Relaxed structures: WSSe

In WSSe, one W atom in 8 was replaced by Nb or Re. All runs used one cell of 24 atoms, in which the atoms and the lattice relaxed.

Nb substituting for W in WSSe (P63mc), 1 in 8, relaxed in PBE+D3(BJ) (VASP):
{"group": "P3m1", "cell": {"a": 6.482, "c": 12.3}, "sites": [["Nb", "1a", 0, 0, 0.2432], ["S", "1a", 0, 0, 0.6219], ["S", "1b", "1/3", "2/3", 0.1214], ["S", "3d", 0, 0.5, 0.6219], ["S", "3d", 0.3383, 0.1692, 0.1193], ["Se", "1a", 0, 0, 0.8852], ["Se", "1b", "1/3", "2/3", 0.3818], ["Se", "3d", 0.3367, 0.1683, 0.3839], ["Se", "3d", 0.5001, 0.0001, 0.8853], ["W", "1b", "1/3", "2/3", 0.7462], ["W", "3d", 0.3334, 0.1667, 0.7461], ["W", "3d", 0.5009, 0.0019, 0.2436]]}

Re substituting for W in WSSe (P63mc), 1 in 8, spin-polarized, relaxed in PBE+D3(BJ) (VASP):
{"group": "P3m1", "cell": {"a": 6.405, "c": 12.412}, "sites": [["Re", "1a", 0, 0, 0.245], ["S", "1a", 0, 0, 0.62], ["S", "1b", "1/3", "2/3", 0.1204], ["S", "3d", 0.3311, 0.1655, 0.1215], ["S", "3d", 0.5, 0.0001, 0.6198], ["Se", "1a", 0, 0, 0.8838], ["Se", "1b", "1/3", "2/3", 0.3855], ["Se", "3d", 0.3337, 0.1669, 0.3856], ["Se", "3d", 0.5001, 0.0001, 0.8838], ["W", "1b", "1/3", "2/3", 0.7445], ["W", "3d", 0.0013, 0.5006, 0.2452], ["W", "3d", 0.3331, 0.1665, 0.7444]]}
